Relaxed structures: Cd3S2Se

In Cd3S2Se, a fraction x of the Se atoms was replaced by Te. Every composition used one cell of 12 atoms with 2 of these sites, and the atoms and the lattice relaxed.

Cd3S2Se (C2/c), relaxed in r2SCAN (VASP):
{"group": "C2/c", "cell": {"a": 6.785, "b": 11.753, "c": 6.779, "beta": 109.43}, "sites": [["Cd", "4c", 0.25, 0.25, 0], ["Cd", "8f", 0.2381, 0.0871, 0.4997], ["S", "4e", 0, 0.0845, 0.75], ["S", "4e", 0, 0.2481, 0.25], ["Se", "4e", 0, 0.4185, 0.75]]}

Cd3S2Se (C2/c), relaxed in PBEsol (VASP):
{"group": "C2/c", "cell": {"a": 6.719, "b": 11.672, "c": 6.719, "beta": 109.59}, "sites": [["Cd", "4c", 0.25, 0.25, 0], ["Cd", "8f", 0.2383, 0.087, 0.4996], ["S", "4e", 0, 0.0918, 0.75], ["S", "4e", 0, 0.2427, 0.25], ["Se", "4e", 0, 0.4245, 0.75]]}

Cd6S4TeSe (C2), unstable to distortion according to a learned potential, relaxed in PBEsol (VASP):
{"group": "C2", "cell": {"a": 6.802, "b": 11.869, "c": 6.789, "beta": 109.54}, "sites": [["Cd", "4c", 0.2247, 0.0848, 0.2527], ["Cd", "4c", 0.2348, 0.9045, 0.748], ["Cd", "4c", 0.2415, 0.2567, 0.7452], ["S", "2a", 0, 0.2418, 0], ["S", "2a", 0, 0.9089, 0], ["S", "2b", 0, 0.0981, 0.5], ["S", "2b", 0, 0.758, 0.5], ["Se", "2b", 0, 0.4262, 0.5], ["Te", "2a", 0, 0.5749, 0]]}

Cd3S2Te (C2/c), unstable to distortion according to a learned potential, relaxed in r2SCAN (VASP):
{"group": "C2/c", "cell": {"a": 6.969, "b": 12.13, "c": 6.919, "beta": 109.05}, "sites": [["Cd", "4c", 0.25, 0.25, 0], ["Cd", "8f", 0.2157, 0.0948, 0.4974], ["S", "4e", 0, 0.073, 0.75], ["S", "4e", 0, 0.2532, 0.25], ["Te", "4e", 0, 0.4141, 0.75]]}

Cd3S2Te (C2/c), unstable to distortion according to a learned potential, relaxed in PBEsol (VASP):
{"group": "C2/c", "cell": {"a": 6.912, "b": 11.943, "c": 6.839, "beta": 109.25}, "sites": [["Cd", "4d", 0.25, 0.25, 0.5], ["Cd", "8f", 0.2161, 0.0934, 0.9963], ["S", "4e", 0, 0.0821, 0.25], ["S", "4e", 0, 0.2496, 0.75], ["Te", "4e", 0, 0.4209, 0.25]]}
